Crystal record: Rb2PbCdBr6 (P4/mmm)

Rb2PbCdBr6 was built from Cs2PbCdCl6 (P4/mmm; itself made from CsPbCl3 by substitution) by replacing Cs by Rb, then replacing Cl by Br.

Structure relaxed by PBEsol in the program GPAW. Relaxed separately: the machine-learned potential PET-MAD-S 1.6.

Computing times, on virtual CPUs of a shared server
Method | k-points | One run
PBEsol (GPAW) | 4×4×2 | 2.3 min on 2 CPUs
PET-MAD-S 1.6 | n/a | under 1 s on 1 CPU
One run is the wall time to compute the 10-atom cell from scratch, at fixed geometry with those k-points, plus any analysis of its bands, orbitals and charges, which differs between methods.

A machine-learned potential finds that this structure, once disturbed, distorts and gains at least 33 meV per atom. Spin-orbit coupling is left out of the properties listed below, though the crystal holds Pb. The formation energy's elemental references include the Br2 molecule.

data_Rb2PbCdBr6
_symmetry_space_group_name_H-M 'P4/mmm'
_symmetry_Int_Tables_number 123
_cell_length_a 5.724
_cell_length_b 5.724
_cell_length_c 11.175
_cell_angle_alpha 90
_cell_angle_beta 90
_cell_angle_gamma 90
loop_
_atom_site_label
_atom_site_fract_x
_atom_site_fract_y
_atom_site_fract_z
Br1 0 0.5 0
Br2 0.5 0.5 0.2353
Br3 0 0.5 0.5
Cd1 0.5 0.5 0
Rb1 0 0 0.223
Pb1 0.5 0.5 0.5

Cd has 6 Br at 2.63 to 2.86 Å; Pb has 6 Br at 2.86 to 2.96 Å.

At 0 K, PET-MAD-S 1.6 finds it unstable, with imaginary vibration at the zone centre (down to 39i cm⁻¹).

Property | PBEsol | PET-MAD-S 1.6
Band gap (eV) | 0.47 | n/a
Formation energy (eV/atom) | −1.328 | −1.522
Volume per atom (Å³) | 36.61 | 37.66
Bulk modulus (GPa) | n/a | 22
Harmonic-mean electron mass (m_e) | 0.321 | n/a
Harmonic-mean hole mass (m_e) | 0.18 | n/a

In PBEsol the gap is indirect; the valence edge is mainly Br p and Pb s.